Relaxed structures: Hf6ZrC3N4

One point defect at a time was put into Hf6ZrC3N4: C vacancy (site 1 of 2); N vacancy (next to 3 Hf and 3 Zr); C interstitial. The perfect cell has 42 atoms. Its lattice was held, and the atoms relaxed.

Hf6ZrC3N4 (C2/m), relaxed in r2SCAN:
{"group": "C2/m", "cell": {"a": 5.623, "b": 3.246, "c": 18.616, "beta": 95.78}, "sites": [["C", "2d", 0, 0.5, 0.5], ["C", "4i", 0.2157, 0, 0.6471], ["Hf", "4i", 0.0714, 0.5, 0.7138], ["Hf", "4i", 0.1429, 0, 0.4288], ["Hf", "4i", 0.2135, 0.5, 0.1402], ["N", "4i", 0.0702, 0, 0.2103], ["N", "4i", 0.1417, 0.5, 0.9252], ["Zr", "2a", 0, 0, 0]]}

Hf6ZrC3N4 (C2/m), relaxed in PBEsol:
{"group": "C2/m", "cell": {"a": 5.588, "b": 3.226, "c": 18.486, "beta": 95.78}, "sites": [["C", "2d", 0, 0.5, 0.5], ["C", "4i", 0.2156, 0, 0.6467], ["Hf", "4i", 0.0718, 0.5, 0.7145], ["Hf", "4i", 0.1427, 0, 0.4285], ["Hf", "4i", 0.2135, 0.5, 0.1403], ["N", "4i", 0.0703, 0, 0.2106], ["N", "4i", 0.1422, 0.5, 0.9263], ["Zr", "2a", 0, 0, 0]]}

A neutral C vacancy (site 1 of 2) in Hf6ZrC3N4 (C2/m), 42-atom cell, relaxed in r2SCAN:
41
Lattice="4.8696 -2.8115 0 0 5.6229 0 -1.6232 0.9372 18.5213" pbc="T T T"
N -0.001 1.885 1.38
N 3.256 1.869 1.38
N 1.613 4.681 1.38
Hf 3.245 -1.874 2.605
Hf 1.623 0.938 2.605
Hf 0 3.749 2.656
N 0 0.019 3.908
N 3.23 -0.009 3.908
N 1.639 2.802 3.911
Hf 1.694 -0.894 5.232
Hf -0.002 1.791 5.232
Hf 3.173 1.917 5.231
C 3.246 -1.875 6.552
C 1.623 0.937 6.552
Hf 3.173 -0.043 7.966
Hf 0.001 0.085 7.966
Hf 1.698 2.768 7.966
C 1.627 -0.935 9.238
C 0 1.87 9.238
C 3.243 1.876 9.237
Hf 3.247 -1.875 10.612
Hf 1.624 0.937 10.612
Hf 0.001 3.748 10.568
C 0.001 0.002 11.983
C 3.245 -0.002 11.983
C 1.625 2.81 11.983
Hf 0.001 1.878 13.221
Hf 3.25 1.872 13.221
Hf 1.621 4.683 13.221
N 1.624 0.938 14.629
N 0.001 3.748 14.626
N 3.246 3.748 14.629
Hf 0.001 0.001 15.934
Hf 3.246 -0.001 15.934
Hf 1.622 2.812 15.934
N 1.623 -0.937 17.139
N 0 1.874 17.139
N 3.245 1.875 17.142
Zr 3.246 -1.874 18.51
Zr 1.622 0.937 18.51
Zr 0.001 3.748 18.511

A neutral C vacancy (site 1 of 2) in Hf6ZrC3N4 (C2/m), 42-atom cell, relaxed in PBEsol:
41
Lattice="4.8393 -2.794 0 0 5.5879 0 -1.6131 0.9313 18.3915" pbc="T T T"
N -0.001 1.872 1.353
N 3.235 1.858 1.353
N 1.604 4.652 1.353
Hf 3.225 -1.863 2.586
Hf 1.612 0.932 2.586
Hf 0 3.725 2.635
N 0 0.015 3.889
N 3.213 -0.007 3.889
N 1.626 2.787 3.891
Hf 1.684 -0.889 5.187
Hf -0.002 1.78 5.187
Hf 3.153 1.905 5.187
C 3.226 -1.863 6.51
C 1.613 0.932 6.51
Hf 3.158 -0.04 7.906
Hf 0.001 0.079 7.906
Hf 1.682 2.754 7.906
C 1.618 -0.929 9.173
C 0 1.857 9.173
C 3.222 1.865 9.172
Hf 3.227 -1.863 10.541
Hf 1.614 0.931 10.541
Hf 0.001 3.725 10.5
C 0.001 0.002 11.891
C 3.225 -0.002 11.891
C 1.615 2.793 11.892
Hf 0.001 1.865 13.139
Hf 3.23 1.861 13.139
Hf 1.611 4.654 13.139
N 1.614 0.933 14.522
N 0.001 3.725 14.519
N 3.225 3.724 14.522
Hf 0.001 0.001 15.819
Hf 3.226 -0.001 15.819
Hf 1.612 2.795 15.819
N 1.613 -0.932 17.038
N 0 1.863 17.038
N 3.225 1.863 17.04
Zr 1.613 0.932 18.383
Zr -0.001 3.726 18.383
Zr 3.226 3.725 18.383

A neutral N vacancy (next to 3 Hf and 3 Zr) in Hf6ZrC3N4 (C2/m), 42-atom cell, relaxed in r2SCAN:
41
Lattice="4.8696 -2.8115 0 0 5.6229 0 -1.6232 0.9372 18.5213" pbc="T T T"
N 0 1.876 1.372
N 1.622 4.685 1.372
Hf 3.246 -1.804 2.619
Hf 1.562 0.902 2.619
Hf 0.06 3.714 2.62
N 0.006 0.002 3.917
N 3.247 -0.006 3.917
N 1.617 2.815 3.917
Hf 1.623 -0.937 5.292
Hf 0 1.874 5.292
Hf 3.246 1.874 5.273
C 1.628 0.94 6.542
C 3.246 3.743 6.542
C -0.005 3.751 6.543
Hf 3.247 0.001 7.94
Hf 1.624 2.811 7.939
Hf -0.001 5.622 7.94
C 1.623 -0.937 9.258
C 0 1.874 9.258
C 3.247 1.874 9.258
Hf 1.624 0.939 10.583
Hf 0.002 3.747 10.583
Hf 3.245 3.747 10.583
C 3.247 0.001 11.985
C 1.623 2.811 11.982
C 0 5.622 11.985
Hf 1.623 -0.937 13.218
Hf 0 1.874 13.218
Hf 3.248 1.874 13.218
N 1.623 0.951 14.621
N 0.013 3.741 14.622
N 3.234 3.742 14.621
Hf 0 0 15.928
Hf 3.246 0 15.928
Hf 1.623 2.812 15.935
N 0.004 1.877 17.127
N 3.243 1.876 17.128
N 1.622 4.681 17.127
Zr 1.623 0.896 18.513
Zr -1.588 0.958 18.513
Zr -0.035 3.769 18.512

A neutral N vacancy (next to 3 Hf and 3 Zr) in Hf6ZrC3N4 (C2/m), 42-atom cell, relaxed in PBEsol:
41
Lattice="4.8393 -2.794 0 0 5.5879 0 -1.6131 0.9313 18.3915" pbc="T T T"
N 0 1.864 1.346
N 1.612 4.656 1.346
Hf 3.225 -1.784 2.606
Hf 1.545 0.893 2.606
Hf 0.066 3.687 2.607
N 0.003 0.001 3.888
N 3.227 -0.003 3.888
N 1.609 2.796 3.887
Hf 1.612 -0.931 5.249
Hf -0.001 1.863 5.249
Hf 3.226 1.863 5.224
C 1.617 0.934 6.503
C -0.004 3.728 6.503
C 3.226 3.72 6.503
Hf 3.227 0.001 7.881
Hf 1.614 2.793 7.88
Hf -0.001 5.587 7.881
C 1.613 -0.932 9.194
C 0 1.863 9.194
C 3.227 1.862 9.194
Hf 1.614 0.932 10.514
Hf 0.002 3.724 10.514
Hf 3.226 3.724 10.514
C 0 -0.001 11.894
C 3.227 0 11.894
C 1.613 2.794 11.891
Hf 1.614 -0.931 13.138
Hf 0 1.862 13.138
Hf 3.228 1.862 13.137
N 1.613 0.945 14.513
N 0.012 3.718 14.513
N 3.214 3.719 14.513
Hf -0.001 0 15.81
Hf 3.226 0 15.81
Hf 1.613 2.794 15.824
N 0.006 1.867 17.03
N 3.22 1.866 17.031
N 1.612 4.649 17.03
Zr 1.614 0.877 18.373
Zr -1.565 0.958 18.373
Zr -0.047 3.752 18.372

A neutral C interstitial in Hf6ZrC3N4 (C2/m), 42-atom cell, relaxed in r2SCAN:
{"group": "C2/m", "cell": {"a": 5.623, "b": 9.739, "c": 18.616, "beta": 95.78}, "sites": [["C", "4g", 0, 0.3297, 0], ["C", "4i", 0.0964, 0, 0.0204], ["C", "4i", 0.2485, 0, 0.8486], ["C", "8j", 0.2414, 0.1678, 0.1506], ["Hf", "4i", 0.088, 0.5, 0.9184], ["Hf", "4i", 0.098, 0, 0.218], ["Hf", "4i", 0.2017, 0, 0.6387], ["Hf", "8j", 0.0955, 0.3319, 0.2183], ["Hf", "8j", 0.1231, 0.1713, 0.9246], ["Hf", "8j", 0.2023, 0.3333, 0.6385], ["N", "4i", 0.0516, 0.5, 0.7075], ["N", "4i", 0.1488, 0, 0.4265], ["N", "8j", 0.0532, 0.1664, 0.7077], ["N", "8j", 0.1485, 0.3335, 0.4264], ["Zr", "2d", 0, 0.5, 0.5], ["Zr", "4h", 0, 0.1668, 0.5]]}

A neutral C interstitial in Hf6ZrC3N4 (C2/m), 42-atom cell, relaxed in PBEsol:
{"group": "C2/m", "cell": {"a": 5.588, "b": 9.679, "c": 18.486, "beta": 95.78}, "sites": [["C", "4g", 0, 0.3307, 0], ["C", "4i", 0.0982, 0, 0.0201], ["C", "4i", 0.2472, 0, 0.8486], ["C", "8j", 0.2415, 0.1675, 0.1502], ["Hf", "4i", 0.0858, 0.5, 0.9177], ["Hf", "4i", 0.0991, 0, 0.2189], ["Hf", "4i", 0.2015, 0, 0.6387], ["Hf", "8j", 0.0962, 0.332, 0.2191], ["Hf", "8j", 0.1217, 0.171, 0.9241], ["Hf", "8j", 0.2021, 0.3333, 0.6386], ["N", "4i", 0.0507, 0.5, 0.7076], ["N", "4i", 0.1491, 0, 0.4275], ["N", "8j", 0.0529, 0.1665, 0.7078], ["N", "8j", 0.1486, 0.3334, 0.4274], ["Zr", "2d", 0, 0.5, 0.5], ["Zr", "4h", 0, 0.1668, 0.5]]}
